Monoclinic Na4InVO6 from first principles

Na4InVO6 was built from Li4InVO6 (Cm; itself made from Li2GeO3 by substitution) by replacing Li by Na.

How was it computed?
VASP relaxed the cell in PBEsol, with PBE PAW potentials (O, Na_pv, V_sv, In_d), a 520 eV cutoff, Gaussian smearing of 0.02 eV. A copy was also relaxed with local-orbital PBE+U (SIESTA; U = 2.5 eV on V 3d) and the machine-learned potential PET-OMAD-S+D3(BJ).

Computing times, on virtual CPUs of a shared server
Method | k-points | One run
PBEsol (VASP) | 5×5×5 | not given
PBE+U (SIESTA) | 5×5×5 | 95 s on 4 CPUs
PET-OMAD-S+D3(BJ) | n/a | 1.2 s on 1 CPU
One run is the wall time to compute the 12-atom cell from scratch, at fixed geometry with those k-points, plus any analysis of its bands, orbitals and charges, which differs between methods.

Where are the atoms?
The crystal is monoclinic (Cm). Its primitive cell in extended XYZ format, in Å:
12
Lattice="-6.5453 -0.0126 -0.0075 3.3998 5.5931 -0.0075 0.0114 -0.0203 -4.8791" pbc="T T T"
Na -2.788 0.875 -2.253
Na -0.415 4.6 -4.737
Na -3.72 2.737 -4.737
Na 0.695 2.839 -2.253
O -0.303 0.538 -2.033
O 0.615 2.605 -4.632
O -2.547 0.823 -4.632
O -2.689 4.771 -4.302
O -0.971 4.616 -2.164
O -3.447 3.221 -2.164
V -2.624 4.655 -2.568
In -0.582 1.033 -4.776

What does the calculation predict?
Band gap (eV): PBEsol gives 2.70, PBE+U gives 2.56
Formation energy (eV/atom): PBEsol gives −1.921
Volume per atom (Å³): PBEsol gives 14.87, PBE+U gives 15.73, PET-OMAD-S+D3(BJ) gives 14.29
Bulk modulus (GPa): PET-OMAD-S+D3(BJ) gives 50

In PBEsol the gap is nearly direct; the valence edge is mainly O p.

What is known of its stability?
At 0 K, PET-OMAD-S+D3(BJ) finds no imaginary vibration in a supercell of 24 atoms.